Zr2RuGe2 (P4/mbm)

The starting structure is a calculated one from the Alexandria database (agm002980883).

Method
r2SCAN: meta-GGA DFT (our DFT code), gave the structure
HSE06: hybrid DFT (our DFT code), at the r2SCAN geometry
PBEsol: plane-wave DFT (our DFT code), relaxed for itself
PET-MAD-S 1.6: machine-learned potential, relaxed for itself

Computing times, on virtual CPUs of a shared AMD EPYC server
Method | k-points | One run
r2SCAN (our DFT code) | 5×5×7 | 41 s on 1 CPU
r2SCAN (VASP) | 5×5×7 | not given
PBEsol (our DFT code) | 5×5×7 | 27 s on 1 CPU
v2-sregTM (VASP) | 5×5×7 | not given
r2SCAN+D3(BJ) (our DFT code) | 5×5×7 | 25 s on 1 CPU
HSE06 (our DFT code) | 5×5×7 | 45 s on 6 CPUs
PET-MAD-S 1.6 | n/a | under 1 s on 1 CPU
One run is the wall time to compute the 10-atom cell from scratch, at fixed geometry with those k-points, plus any analysis of its bands, orbitals and charges, which differs between methods.

HSE06 tends to make a metal's bands too wide and its moments too large, so a GGA is often nearer to measurement. The density of states is a broadened average over interpolated bands, and can be 20% or more from the value at the Fermi level itself.

Structure
The crystal is tetragonal (P4/mbm). Its primitive cell in POSCAR format:
Zr2RuGe2
1.0
6.474 0 0
0 6.474 0
0 0 4.1683
Ge Zr Ru
4 4 2
Direct
0.3621 0.8621 0.5
0.6379 0.1379 0.5
0.1379 0.3621 0.5
0.8621 0.6379 0.5
0.1727 0.6727 0
0.8273 0.3273 0
0.3273 0.1727 0
0.6727 0.8273 0
0 0 0.5
0.5 0.5 0.5

Properties
Property | Method and value
Formation energy (eV/atom) | r2SCAN gives −0.821, PBEsol gives −0.816, PET-MAD-S 1.6 gives −0.817
Volume per atom (Å³) | r2SCAN gives 17.47, PBEsol gives 17.10, PET-MAD-S 1.6 gives 17.47
Bulk modulus (GPa) | PBEsol gives 169, PET-MAD-S 1.6 gives 153
Density of states at E_F (states/eV per atom) | r2SCAN gives 0.32, HSE06 gives 0.25, PBEsol gives 0.35
Shear modulus (GPa) | PBEsol gives 83, PET-MAD-S 1.6 gives 55
Debye temperature from elasticity (K) | PBEsol gives 406, PET-MAD-S 1.6 gives 334
Highest phonon at Γ (cm⁻¹) | PBEsol gives 287, PET-MAD-S 1.6 gives 274

It has no band gap in r2SCAN, and the states at the Fermi level are mainly Zr d and Ru d. It has none in HSE06 either.

Stability
At 0 K, PBEsol finds it unstable, with imaginary vibration at the zone centre (down to 36i cm⁻¹).